Crystal record: MgAg2SiSe2S2 (Pc)

MgAg2SiSe2S2 was built from MgCu2SiSe4 (Pmn21) by replacing Cu by Ag, then replacing 50% of the Se by S in an ordered pattern.

Structure relaxed by PBEsol in our DFT code. Also run on that structure: the hybrid HSE06 (our DFT code). Relaxed separately: the machine-learned potential PET-OMAD-S.

Computing times, on virtual CPUs of a shared AMD EPYC server
Method | k-points | One run
PBEsol (our DFT code) | 4×4×4 | 2.3 min on 1 CPU
r2SCAN (our DFT code) | 4×4×4 | 85 s on 2 CPUs
HSEsol (VASP) | 2×2×2 | not given
HSE06 (our DFT code) | 2×2×2 | 95 s on 1 CPU
PET-OMAD-S | n/a | under 1 s on 1 CPU
One run is the wall time to compute the 16-atom cell from scratch, at fixed geometry with those k-points, plus any analysis of its bands, orbitals and charges, which differs between methods.

The formation energy's elemental references include the S8 molecule.

Method | Band gap (eV) | Formation energy (eV/atom) | Volume per atom (Å³) | Bulk modulus (GPa)
PBEsol | 1.22 | −0.574 | 22.61 | 56
HSE06 | 2.40 | n/a | n/a | n/a
PET-OMAD-S | n/a | −0.573 | 22.59 | 53

In PBEsol the gap is direct; the valence edge is mainly Se p, S p and Ag d.

At 0 K, PBEsol finds no imaginary vibration at the zone centre. Its PBEsol energy of mixing from MgAg2SiSe4 and MgAg2SiS4 in the Pmn21 structure is +4 meV/atom.

The crystal is monoclinic (Pc). Its primitive cell in POSCAR format:
MgAg2SiSe2S2
1.0
7.7655 0 0.0253
0 7.0082 0
0.0215 0 6.6469
Mg Si Ag S Se
2 2 4 4 4
Direct
0.0079 0.6481 0.5101
0.5079 0.3519 0.0101
0.9958 0.3263 0.0168
0.4958 0.6737 0.5168
0.2236 0.8044 0.9799
0.2743 0.1704 0.5026
0.7743 0.8296 0.0026
0.7236 0.1956 0.4799
0.9962 0.6076 0.14
0.4962 0.3924 0.64
0.2698 0.827 0.6138
0.7698 0.173 0.1138
0.9983 0.3198 0.6738
0.4983 0.6802 0.1738
0.2341 0.1581 0.1168
0.7341 0.8419 0.6168